Computed properties of HfZrTi2Te6 (Pm)

HfZrTi2Te6 was built from ZrTiTe3 (P21/m) by replacing 50% of the Zr by Hf in an ordered pattern.

Method
Structure relaxed by r2SCAN in the program VASP. Also run on that structure: TPSS (VASP). Relaxed separately: PBEsol (VASP) and the machine-learned potential PET-OMat-S.

Computing times, on virtual CPUs of a shared AMD EPYC server
Method | k-points | One run
r2SCAN (VASP) | 5×8×3 | not given
r2SCAN (GPAW) | 5×8×3 | 4.4 min on 8 CPUs
PBEsol (VASP) | 5×8×3 | not given
TPSS (VASP) | 5×8×3 | not given
PET-OMat-S | n/a | under 1 s on 1 CPU
One run is the wall time to compute the 10-atom cell from scratch, at fixed geometry with those k-points, plus any analysis of its bands, orbitals and charges, which differs between methods.

The density of states is a broadened average over interpolated bands, and can be 20% or more from the value at the Fermi level itself.

Properties
Property | Method and value
Formation energy (eV/atom) | r2SCAN gives −0.918, PBEsol gives −0.812, PET-OMat-S gives −0.794
Volume per atom (Å³) | r2SCAN gives 27.11, PBEsol gives 25.19, PET-OMat-S gives 26.56
Bulk modulus (GPa) | PET-OMat-S gives 45
Density of states within 0.4 eV of E_F (states/eV per atom) | r2SCAN gives 0.62, PBEsol gives 0.68, TPSS gives 0.69

It has no band gap in r2SCAN, and the states at the Fermi level are mainly Ti d.

Stability
At 0 K, PET-OMat-S finds no imaginary vibration in a supercell of 80 atoms.

Structure
The crystal is monoclinic (Pm). Its primitive cell in fractional coordinates:
a, b, c = 7.18, 3.958, 9.866 Å; α, β, γ = 90°, 104.77°, 90°
Ti 0.3693 0.75 0.3476
Ti 0.6305 0.25 0.6539
Hf 0.2205 0.75 0.0056
Zr 0.7788 0.25 0.9938
Te 0.5135 0.75 0.8288
Te 0.4808 0.25 0.1691
Te 0.7479 0.75 0.498
Te 0.2524 0.25 0.5027
Te 0.9825 0.75 0.1924
Te 0.0239 0.25 0.808